Relaxed structures: InAlGa2O6

In InAlGa2O6, one In atom in 4 was replaced by Zn, Cd or Pb. All runs used one cell of 40 atoms, in which the atoms and the lattice relaxed.

Zn substituting for In in InAlGa2O6 (R3), 1 in 4, relaxed in PBE (Quantum ESPRESSO):
{"group": "R3", "cell": {"a": 10.215, "c": 13.764}, "sites": [["Al", "3a", 0, 0, 0.8501], ["Al", "9b", 0.1667, 0.8319, 0.1816], ["Ga", "3a", 0, 0, 0.1553], ["Ga", "3a", 0, 0, 0.6391], ["Ga", "9b", 0.0029, 0.5002, 0.146], ["Ga", "9b", 0.1698, 0.3404, 0.973], ["In", "9b", 0.1679, 0.3358, 0.6941], ["O", "9b", 0.0048, 0.3283, 0.5791], ["O", "9b", 0.0057, 0.8298, 0.5799], ["O", "9b", 0.0068, 0.8435, 0.2464], ["O", "9b", 0.0292, 0.683, 0.0875], ["O", "9b", 0.0305, 0.1843, 0.0888], ["O", "9b", 0.1499, 0.0124, 0.7542], ["O", "9b", 0.1597, 0.4745, 0.0855], ["O", "9b", 0.1685, 0.673, 0.5803], ["Zn", "3a", 0, 0, 0.3661]]}

Pb substituting for In in InAlGa2O6 (R3), 1 in 4, spin-polarized, relaxed in PBE (Quantum ESPRESSO):
{"group": "R3", "cell": {"a": 10.316, "c": 13.863}, "sites": [["Al", "3a", 0, 0, 0.8475], ["Al", "9b", 0.0023, 0.5003, 0.8489], ["Ga", "3a", 0, 0, 0.1492], ["Ga", "3a", 0, 0, 0.6389], ["Ga", "9b", 0.0026, 0.5022, 0.6383], ["Ga", "9b", 0.1675, 0.8299, 0.4827], ["In", "9b", 0.166, 0.3339, 0.6958], ["O", "9b", 0.0015, 0.8374, 0.2433], ["O", "9b", 0.002, 0.3409, 0.248], ["O", "9b", 0.0047, 0.8298, 0.5784], ["O", "9b", 0.0295, 0.1809, 0.0872], ["O", "9b", 0.0312, 0.6836, 0.086], ["O", "9b", 0.1391, 0.4558, 0.0893], ["O", "9b", 0.1477, 0.0114, 0.754], ["O", "9b", 0.1718, 0.1613, 0.9123], ["Pb", "3a", 0, 0, 0.3717]]}
